Crystal record: BaSrHfTaO6 (F-43m)

BaSrHfTaO6 was built from BaSrHfNbO6 (F-43m) by replacing Nb by Ta.

Method
Structure relaxed by PBE in the program VASP. Relaxed separately: the machine-learned potential MACE-MPA-0.

Computing times, on virtual CPUs of a shared server
Method | k-points | One run
PBE (VASP) | 7×7×7 | 1.9 min on 1 CPU
r2SCAN+rVV10 (VASP) | 7×7×7 | 4.2 min on 4 CPUs
MACE-MPA-0 | n/a | under 1 s on 1 CPU
One run is the wall time to compute the 10-atom cell from scratch, at fixed geometry with those k-points, plus any analysis of its bands, orbitals and charges, which differs between methods.

The density of states is a broadened average over interpolated bands, and can be 20% or more from the value at the Fermi level itself.

Properties
Property | PBE | MACE-MPA-0
Formation energy (eV/atom) | −3.120 | −3.248
Volume per atom (Å³) | 14.08 | 14.15
Bulk modulus (GPa) | n/a | 155
Density of states at E_F (states/eV per atom) | 0.21 | n/a

It has no band gap in PBE, and the states at the Fermi level are mainly Ta d and Hf d.

Stability
At 0 K, MACE-MPA-0 finds it unstable, with imaginary vibration at the zone centre (down to 56i cm⁻¹).

Structure
The crystal is cubic (F-43m). Its primitive cell in JSON:
{"lattice_angstrom": [[-4.1287, 0.0, 4.1287], [0.0, 4.1287, 4.1287], [-4.1287, 4.1287, 0.0]], "species": ["O", "O", "O", "O", "O", "O", "Sr", "Ta", "Ba", "Hf"], "fractional": [[0.7465, 0.2535, 0.7465], [0.2535, 0.7465, 0.2535], [0.7465, 0.2535, 0.2535], [0.2535, 0.7465, 0.7465], [0.2535, 0.2535, 0.7465], [0.7465, 0.7465, 0.2535], [0.75, 0.75, 0.75], [0.5, 0.5, 0.5], [0.25, 0.25, 0.25], [0.0, 0.0, 0.0]]}